Tetragonal Co8PN from first principles

This crystal was derived from Co8CN (P-42m; itself made from Fe4N by substitution) by replacing C by P.

How was it computed?
PBEsol: plane-wave DFT (VASP), gave the structure
MACE-MPA-0: machine-learned potential, relaxed for itself

Computing times, on virtual CPUs of a shared server
Method | k-points | One run
PBEsol (VASP) | 9×9×5 | 3.6 min on 8 CPUs
MACE-MPA-0 | n/a | under 1 s on 1 CPU
One run is the wall time to compute the 10-atom cell from scratch, at fixed geometry with those k-points, plus any analysis of its bands, orbitals and charges, which differs between methods.

The cell's proportions changed by 37% as it relaxed. A machine-learned potential finds that this structure, once disturbed, distorts and gains at least 270 meV per atom. The density of states is a broadened average over interpolated bands, and can be 20% or more from the value at the Fermi level itself. The formation energy's elemental references include orthorhombic P. Bulk Co8PN was computed with parallel spins. At its relaxed geometry under PBEsol, the lower of two antiparallel starts ends about 65 meV per magnetic atom higher, and no other order was tried.

Where are the atoms?
The crystal is tetragonal (P-42m). Its primitive cell in POSCAR format:
Co8PN
1.0
3.4415 0 0
0 3.4415 0
0 0 9.4138
P N Co
1 1 8
Direct
0 0 0.5
0 0 0
0.7428 0.2572 0.1292
0.2572 0.7428 0.1292
0.7512 0.7512 0.3107
0.2488 0.2488 0.3107
0.7512 0.2488 0.6893
0.2488 0.7512 0.6893
0.7428 0.7428 0.8708
0.2572 0.2572 0.8708

What does the calculation predict?
Property | PBEsol | MACE-MPA-0
Formation energy (eV/atom) | 0.225 | 0.254
Spin moment per atom (μB) | 0.78 | n/a
Volume per atom (Å³) | 11.15 | 11.64
Density of states at E_F (states/eV per atom) | 1.07 | n/a

It has no band gap in PBEsol, and the states at the Fermi level are mainly Co d. In Quantum ESPRESSO, PBEsol gives a spin moment per atom of 0.85 μB.

What is known of its stability?
At 0 K, MACE-MPA-0 finds it unstable, with imaginary vibration at the zone centre (down to 60i cm⁻¹). In PBEsol it is unstable against its elements.